Crystal record: ScAlP2 (R-3m)

ScAlP2 was derived from ScAlAs2 (R-3m; itself made from ScN by substitution) by replacing As by P.

Method
PBE: plane-wave DFT (VASP), gave the structure
PET-OMAD-S: machine-learned potential, relaxed for itself
LDA (VWN): all-electron DFT (FLEUR), at the PBE geometry

Computing times, on virtual CPUs of a shared server
Method | k-points | One run
PBE (VASP) | 12×12×12 | not given
LDA (VWN) (FLEUR) | 12×12×12 | 3.3 min on 1 CPU
PET-OMAD-S | n/a | under 1 s on 1 CPU
One run is the wall time to compute the 4-atom cell from scratch, at fixed geometry with those k-points, plus any analysis of its bands, orbitals and charges, which differs between methods.

The density of states is a broadened average over interpolated bands, and can be 20% or more from the value at the Fermi level itself. The formation energy's elemental references include orthorhombic P. The Fermi velocity is from interpolated bands, which at times puts it 10 to 20% too low.

Properties
Property | Method and value
Formation energy (eV/atom) | PBE gives −0.849, PET-OMAD-S gives −0.898
Volume per atom (Å³) | PBE gives 17.56, PET-OMAD-S gives 17.10
Bulk modulus (GPa) | PET-OMAD-S gives 104
Density of states at E_F (states/eV per atom) | PBE gives 0.14, LDA (VWN) gives 0.15
Mean Fermi velocity (10⁵ m/s) | LDA (VWN) gives 4.8

It has no band gap in PBE, and the states at the Fermi level are mainly Sc d and P p.

Stability
At 0 K, PET-OMAD-S finds no imaginary vibration in a supercell of 32 atoms.

Structure
data_ScAlP2
_symmetry_space_group_name_H-M 'R-3m'
_symmetry_Int_Tables_number 166
_cell_length_a 3.674
_cell_length_b 3.674
_cell_length_c 18.028
_cell_angle_alpha 90
_cell_angle_beta 90
_cell_angle_gamma 120
loop_
_atom_site_label
_atom_site_fract_x
_atom_site_fract_y
_atom_site_fract_z
Al1 0 0 0
Sc1 0 0 0.5
P1 0 0 0.2563